Crystal record: Co4Ni4Ge3Si5 (Pm)

The starting structure is that of NiSi (Pnma), with 3/8 of the Si replaced by Ge and 1/2 of the Ni replaced by Co in one ordered arrangement.

Method
PBEsol: plane-wave DFT, gave the structure
MACE-MPA-0: machine-learned potential, relaxed for itself
r2SCAN: meta-GGA DFT, relaxed for itself

Computing times, on virtual CPUs of a shared Intel Xeon (Granite Rapids) server
Method | k-points | One run
PBEsol | 6×11×3 | 3.7 min on 2 CPUs
r2SCAN | 6×11×3 | 2.5 min on 4 CPUs
MACE-MPA-0 | n/a | under 1 s on 1 CPU
One run is the wall time to compute the 16-atom cell from scratch, at fixed geometry with those k-points, plus any analysis of its bands, orbitals and charges, which differs between methods.

The density of states is a broadened average over interpolated bands, and can be 20% or more from the value at the Fermi level itself. The properties listed below are for a state with no moment on Co or Ni.

Structure
The crystal is monoclinic (Pm). Its primitive cell in POSCAR format:
Co4Ni4Ge3Si5
1.0
5.7973 0 0.0085
0 3.1424 0
0.0157 0 10.5869
Si Co Ni Ge
5 4 4 3
Direct
0.4179 0.5 0.0904
0.9364 0 0.1546
0.0752 0.5 0.3366
0.5677 0 0.9097
0.0753 0.5 0.8468
0.3027 0 0.2425
0.692 0.5 0.7638
0.3057 0 0.7555
0.1961 0 0.9977
0.6948 0.5 0.242
0.806 0.5 0.0042
0.1844 0 0.4918
0.8179 0.5 0.4986
0.5734 0 0.4006
0.4262 0.5 0.602
0.9283 0 0.6633

Stability
At 0 K, MACE-MPA-0 finds no imaginary vibration in a supercell of 32 atoms.

Properties
Property | Method and value
Formation energy (eV/atom) | PBEsol gives −0.514, MACE-MPA-0 gives −0.433, r2SCAN gives −0.347
Volume per atom (Å³) | PBEsol gives 12.05, MACE-MPA-0 gives 12.43, r2SCAN gives 12.17
Bulk modulus (GPa) | MACE-MPA-0 gives 167
Density of states within 0.4 eV of E_F (states/eV per atom) | PBEsol gives 0.38, r2SCAN gives 0.34

It has no band gap in PBEsol, and the states at the Fermi level are mainly Co d and Ni d.